Relaxed structures: SrCdAsI

Biaxial strain was applied to SrCdAsI in the (0001) plane. Positive strain is tensile. Indices refer to the conventional cell of the ordered crystal (R-3m). The atoms and the rest of the lattice relaxed, so that the only stress is the imposed one.

SrCdAsI (R-3m), relaxed in LDA (SIESTA):
{"group": "R-3m", "cell": {"a": 4.443, "c": 42.679}, "sites": [["As", "6c", 0, 0, 0.3761], ["Cd", "6c", 0, 0, 0.311], ["I", "6c", 0, 0, 0.2043], ["Sr", "6c", 0, 0, 0.0845]]}

SrCdAsI (R-3m), -2% biaxial strain in the (0001) plane, relaxed in r2SCAN+D3(BJ) (our DFT code):
{"group": "R-3m", "cell": {"a": 4.418, "c": 44.597}, "sites": [["As", "6c", 0, 0, 0.375], ["Cd", "6c", 0, 0, 0.3116], ["I", "6c", 0, 0, 0.2056], ["Sr", "6c", 0, 0, 0.0835]]}

SrCdAsI (R-3m), -2% biaxial strain in the (0001) plane, relaxed in rVV10 (our DFT code):
{"group": "R-3m", "cell": {"a": 4.484, "c": 44.484}, "sites": [["As", "6c", 0, 0, 0.3763], ["Cd", "6c", 0, 0, 0.3112], ["I", "6c", 0, 0, 0.204], ["Sr", "6c", 0, 0, 0.085]]}

SrCdAsI (R-3m), -2% biaxial strain in the (0001) plane, relaxed in HSE06+D3(BJ) (our DFT code):
{"group": "R-3m", "cell": {"a": 4.363, "c": 43.587}, "sites": [["As", "6c", 0, 0, 0.3757], ["Cd", "6c", 0, 0, 0.3114], ["I", "6c", 0, 0, 0.204], ["Sr", "6c", 0, 0, 0.0845]]}

SrCdAsI (R-3m), -1% biaxial strain in the (0001) plane, relaxed in r2SCAN+D3(BJ) (our DFT code):
{"group": "R-3m", "cell": {"a": 4.463, "c": 44.288}, "sites": [["As", "6c", 0, 0, 0.375], ["Cd", "6c", 0, 0, 0.3113], ["I", "6c", 0, 0, 0.2058], ["Sr", "6c", 0, 0, 0.0835]]}

SrCdAsI (R-3m), -1% biaxial strain in the (0001) plane, relaxed in rVV10 (our DFT code):
{"group": "R-3m", "cell": {"a": 4.53, "c": 44.141}, "sites": [["As", "6c", 0, 0, 0.3764], ["Cd", "6c", 0, 0, 0.311], ["I", "6c", 0, 0, 0.2041], ["Sr", "6c", 0, 0, 0.085]]}

SrCdAsI (R-3m), -1% biaxial strain in the (0001) plane, relaxed in HSE06+D3(BJ) (our DFT code):
{"group": "R-3m", "cell": {"a": 4.408, "c": 43.285}, "sites": [["As", "6c", 0, 0, 0.3757], ["Cd", "6c", 0, 0, 0.3112], ["I", "6c", 0, 0, 0.2041], ["Sr", "6c", 0, 0, 0.0846]]}

SrCdAsI (R-3m), +1% biaxial strain in the (0001) plane, relaxed in r2SCAN+D3(BJ) (our DFT code):
{"group": "R-3m", "cell": {"a": 4.553, "c": 43.673}, "sites": [["As", "6c", 0, 0, 0.375], ["Cd", "6c", 0, 0, 0.311], ["I", "6c", 0, 0, 0.2061], ["Sr", "6c", 0, 0, 0.0836]]}

SrCdAsI (R-3m), +1% biaxial strain in the (0001) plane, relaxed in rVV10 (our DFT code):
{"group": "R-3m", "cell": {"a": 4.622, "c": 43.448}, "sites": [["As", "6c", 0, 0, 0.3765], ["Cd", "6c", 0, 0, 0.3106], ["I", "6c", 0, 0, 0.2043], ["Sr", "6c", 0, 0, 0.0852]]}

SrCdAsI (R-3m), +1% biaxial strain in the (0001) plane, relaxed in HSE06+D3(BJ) (our DFT code):
{"group": "R-3m", "cell": {"a": 4.497, "c": 42.646}, "sites": [["As", "6c", 0, 0, 0.3758], ["Cd", "6c", 0, 0, 0.3107], ["I", "6c", 0, 0, 0.2044], ["Sr", "6c", 0, 0, 0.0847]]}

SrCdAsI (R-3m), +2% biaxial strain in the (0001) plane, relaxed in r2SCAN+D3(BJ) (our DFT code):
{"group": "R-3m", "cell": {"a": 4.599, "c": 43.364}, "sites": [["As", "6c", 0, 0, 0.3751], ["Cd", "6c", 0, 0, 0.3108], ["I", "6c", 0, 0, 0.2062], ["Sr", "6c", 0, 0, 0.0837]]}

SrCdAsI (R-3m), +2% biaxial strain in the (0001) plane, relaxed in rVV10 (our DFT code):
{"group": "R-3m", "cell": {"a": 4.667, "c": 43.094}, "sites": [["As", "6c", 0, 0, 0.3766], ["Cd", "6c", 0, 0, 0.3105], ["I", "6c", 0, 0, 0.2044], ["Sr", "6c", 0, 0, 0.0854]]}

SrCdAsI (R-3m), +2% biaxial strain in the (0001) plane, relaxed in HSE06+D3(BJ) (our DFT code):
{"group": "R-3m", "cell": {"a": 4.541, "c": 42.326}, "sites": [["As", "6c", 0, 0, 0.3759], ["Cd", "6c", 0, 0, 0.3105], ["I", "6c", 0, 0, 0.2045], ["Sr", "6c", 0, 0, 0.0849]]}

SrCdAsI (R-3m), +2% biaxial strain in the (0001) plane, relaxed in LDA (SIESTA):
{"group": "R-3m", "cell": {"a": 4.532, "c": 41.98}, "sites": [["As", "6c", 0, 0, 0.3762], ["Cd", "6c", 0, 0, 0.3105], ["I", "6c", 0, 0, 0.2045], ["Sr", "6c", 0, 0, 0.0847]]}

SrCdAsI (R-3m), +2% biaxial strain in the (0001) plane, other dimensions held, relaxed in r2SCAN+D3(BJ) (our DFT code):
{"group": "R-3m", "cell": {"a": 4.599, "c": 43.984}, "sites": [["As", "6c", 0, 0, 0.3746], ["Cd", "6c", 0, 0, 0.3111], ["I", "6c", 0, 0, 0.2074], ["Sr", "6c", 0, 0, 0.0829]]}

SrCdAsI (R-3m), +2% biaxial strain in the (0001) plane, other dimensions held, relaxed in rVV10 (our DFT code):
{"group": "R-3m", "cell": {"a": 4.667, "c": 43.796}, "sites": [["As", "6c", 0, 0, 0.3761], ["Cd", "6c", 0, 0, 0.3108], ["I", "6c", 0, 0, 0.2055], ["Sr", "6c", 0, 0, 0.0846]]}

SrCdAsI (R-3m), +2% biaxial strain in the (0001) plane, other dimensions held, relaxed in HSE06+D3(BJ) (our DFT code):
{"group": "R-3m", "cell": {"a": 4.541, "c": 42.966}, "sites": [["As", "6c", 0, 0, 0.3754], ["Cd", "6c", 0, 0, 0.3108], ["I", "6c", 0, 0, 0.2055], ["Sr", "6c", 0, 0, 0.0841]]}
